Relaxed structures: Cs4AuBr3

In Cs4AuBr3, a fraction x of the Au atoms was replaced by Ag. Every composition used one cell of 16 atoms with 2 of these sites, and the atoms and the lattice relaxed.

Cs4AuBr3 (Cmmm), relaxed in PBEsol (Quantum ESPRESSO):
{"group": "Cmmm", "cell": {"a": 10.154, "b": 14.336, "c": 5.063}, "sites": [["Au", "2c", 0, 0.5, 0.5], ["Br", "2d", 0, 0, 0.5], ["Br", "4e", 0.25, 0.25, 0], ["Cs", "4g", 0.2494, 0.5, 0], ["Cs", "4j", 0, 0.2507, 0.5]]}

Cs4AuBr3 (Cmmm), relaxed in vdW-DF2 (SIESTA):
{"group": "Cmmm", "cell": {"a": 10.398, "b": 14.684, "c": 5.186}, "sites": [["Au", "2c", 0, 0.5, 0.5], ["Br", "2d", 0, 0, 0.5], ["Br", "4e", 0.25, 0.25, 0], ["Cs", "4g", 0.2485, 0, 0], ["Cs", "4j", 0, 0.2495, 0.5]]}

Cs8AgAuBr6 (Immm), relaxed in PBEsol (Quantum ESPRESSO):
{"group": "Immm", "cell": {"a": 10.165, "b": 10.215, "c": 14.406}, "sites": [["Ag", "2c", 0, 0, 0.5], ["Au", "2d", 0, 0.5, 0], ["Br", "2a", 0, 0, 0], ["Br", "2b", 0, 0.5, 0.5], ["Br", "8k", 0.25, 0.25, 0.25], ["Cs", "4i", 0, 0, 0.2475], ["Cs", "4j", 0, 0.5, 0.2492], ["Cs", "8n", 0.2469, 0.2471, 0]]}

Cs8AgAuBr6 (Immm), relaxed in r2SCAN (VASP):
{"group": "Immm", "cell": {"a": 10.367, "b": 10.412, "c": 14.689}, "sites": [["Ag", "2c", 0, 0, 0.5], ["Au", "2d", 0, 0.5, 0], ["Br", "2a", 0, 0, 0], ["Br", "2b", 0, 0.5, 0.5], ["Br", "8k", 0.25, 0.25, 0.25], ["Cs", "4i", 0, 0, 0.247], ["Cs", "4j", 0, 0.5, 0.2498], ["Cs", "8n", 0.247, 0.2464, 0]]}

Cs8AgAuBr6 (Immm), relaxed in vdW-DF2 (SIESTA):
{"group": "Immm", "cell": {"a": 10.389, "b": 10.448, "c": 14.734}, "sites": [["Ag", "2c", 0, 0, 0.5], ["Au", "2d", 0, 0.5, 0], ["Br", "2a", 0, 0, 0], ["Br", "2b", 0, 0.5, 0.5], ["Br", "8k", 0.25, 0.25, 0.25], ["Cs", "4i", 0, 0, 0.2475], ["Cs", "4j", 0, 0.5, 0.2504], ["Cs", "8n", 0.2478, 0.2459, 0]]}

Cs4AgBr3 (Cmmm), relaxed in HSE06 (VASP):
{"group": "Cmmm", "cell": {"a": 10.572, "b": 14.904, "c": 5.256}, "sites": [["Ag", "2c", 0, 0.5, 0.5], ["Br", "2d", 0, 0, 0.5], ["Br", "4e", 0.25, 0.25, 0], ["Cs", "4g", 0.2399, 0, 0], ["Cs", "4j", 0, 0.2458, 0.5]]}

Cs4AgBr3 (Cmmm), relaxed in PBEsol (Quantum ESPRESSO):
{"group": "Cmmm", "cell": {"a": 10.28, "b": 14.477, "c": 5.103}, "sites": [["Ag", "2c", 0, 0.5, 0.5], ["Br", "2d", 0, 0, 0.5], ["Br", "4e", 0.25, 0.25, 0], ["Cs", "4g", 0.2434, 0, 0], ["Cs", "4j", 0, 0.2475, 0.5]]}

Cs4AgBr3 (Cmmm), relaxed in r2SCAN (VASP):
{"group": "Cmmm", "cell": {"a": 10.474, "b": 14.764, "c": 5.204}, "sites": [["Ag", "2c", 0, 0.5, 0.5], ["Br", "2d", 0, 0, 0.5], ["Br", "4e", 0.25, 0.25, 0], ["Cs", "4g", 0.2427, 0, 0], ["Cs", "4j", 0, 0.2471, 0.5]]}

Cs4AgBr3 (Cmmm), relaxed in vdW-DF2 (SIESTA):
{"group": "Cmmm", "cell": {"a": 10.483, "b": 14.782, "c": 5.214}, "sites": [["Ag", "2c", 0, 0.5, 0.5], ["Br", "2d", 0, 0, 0.5], ["Br", "4e", 0.25, 0.25, 0], ["Cs", "4g", 0.2435, 0, 0], ["Cs", "4j", 0, 0.2474, 0.5]]}
